Relaxed structures: CaZr2Pd9

One point defect at a time was put into CaZr2Pd9: Zr vacancy; Pd vacancy (site 3 of 4). The perfect cell has 24 atoms. Its lattice was held, and the atoms relaxed.

CaZr2Pd9 (P4/mmm), relaxed in r2SCAN:
{"group": "P4/mmm", "cell": {"a": 4.018, "c": 12.148}, "sites": [["Ca", "1a", 0, 0, 0], ["Pd", "1c", 0.5, 0.5, 0], ["Pd", "2e", 0, 0.5, 0.5], ["Pd", "2h", 0.5, 0.5, 0.3384], ["Pd", "4i", 0, 0.5, 0.1768], ["Zr", "2g", 0, 0, 0.3322]]}

CaZr2Pd9 (P4/mmm), relaxed in PBEsol:
{"group": "P4/mmm", "cell": {"a": 3.985, "c": 12.043}, "sites": [["Ca", "1a", 0, 0, 0], ["Pd", "1c", 0.5, 0.5, 0], ["Pd", "2e", 0, 0.5, 0.5], ["Pd", "2h", 0.5, 0.5, 0.338], ["Pd", "4i", 0, 0.5, 0.176], ["Zr", "2g", 0, 0, 0.3322]]}

A neutral Zr vacancy in CaZr2Pd9 (P4/mmm), 24-atom cell, relaxed in r2SCAN:
{"group": "I4mm", "cell": {"a": 5.682, "c": 24.296}, "sites": [["Ca", "2a", 0, 0, 0.0005], ["Ca", "2a", 0, 0, 0.5038], ["Pd", "4b", 0, 0.5, 0.0001], ["Pd", "4b", 0, 0.5, 0.1695], ["Pd", "4b", 0, 0.5, 0.3303], ["Pd", "8c", 0.2453, 0.2453, 0.0912], ["Pd", "8c", 0.2471, 0.2471, 0.2488], ["Pd", "8c", 0.2492, 0.2492, 0.9109], ["Zr", "2a", 0, 0, 0.3331], ["Zr", "2a", 0, 0, 0.6661], ["Zr", "2a", 0, 0, 0.8268]]}

A neutral Zr vacancy in CaZr2Pd9 (P4/mmm), 24-atom cell, relaxed in PBEsol:
{"group": "I4mm", "cell": {"a": 5.636, "c": 24.086}, "sites": [["Ca", "2a", 0, 0, 0.0006], ["Ca", "2a", 0, 0, 0.5036], ["Pd", "4b", 0, 0.5, 0.0003], ["Pd", "4b", 0, 0.5, 0.1693], ["Pd", "4b", 0, 0.5, 0.3304], ["Pd", "8c", 0.2454, 0.2454, 0.0909], ["Pd", "8c", 0.2471, 0.2471, 0.2485], ["Pd", "8c", 0.2494, 0.2494, 0.9114], ["Zr", "2a", 0, 0, 0.3329], ["Zr", "2a", 0, 0, 0.6664], ["Zr", "2a", 0, 0, 0.8275]]}

A neutral Pd vacancy (site 3 of 4) in CaZr2Pd9 (P4/mmm), 24-atom cell, relaxed in r2SCAN:
{"group": "I4mm", "cell": {"a": 5.682, "c": 24.296}, "sites": [["Ca", "4b", 0, 0.5, 0.0005], ["Pd", "2a", 0, 0, 0.0015], ["Pd", "2a", 0, 0, 0.3294], ["Pd", "2a", 0, 0, 0.5003], ["Pd", "2a", 0, 0, 0.6691], ["Pd", "2a", 0, 0, 0.83], ["Pd", "8c", 0.2459, 0.2459, 0.0905], ["Pd", "8c", 0.2478, 0.2478, 0.2482], ["Pd", "8c", 0.25, 0.25, 0.4112], ["Zr", "4b", 0, 0.5, 0.1665], ["Zr", "4b", 0, 0.5, 0.3335]]}

A neutral Pd vacancy (site 3 of 4) in CaZr2Pd9 (P4/mmm), 24-atom cell, relaxed in PBEsol:
{"group": "I4mm", "cell": {"a": 5.636, "c": 24.086}, "sites": [["Ca", "4b", 0, 0.5, 0.0005], ["Pd", "2a", 0, 0, 0.0014], ["Pd", "2a", 0, 0, 0.3297], ["Pd", "2a", 0, 0, 0.5004], ["Pd", "2a", 0, 0, 0.669], ["Pd", "2a", 0, 0, 0.8303], ["Pd", "8c", 0.2462, 0.2462, 0.09], ["Pd", "8c", 0.248, 0.248, 0.2483], ["Pd", "8c", 0.25, 0.25, 0.4116], ["Zr", "4b", 0, 0.5, 0.1664], ["Zr", "4b", 0, 0.5, 0.3335]]}
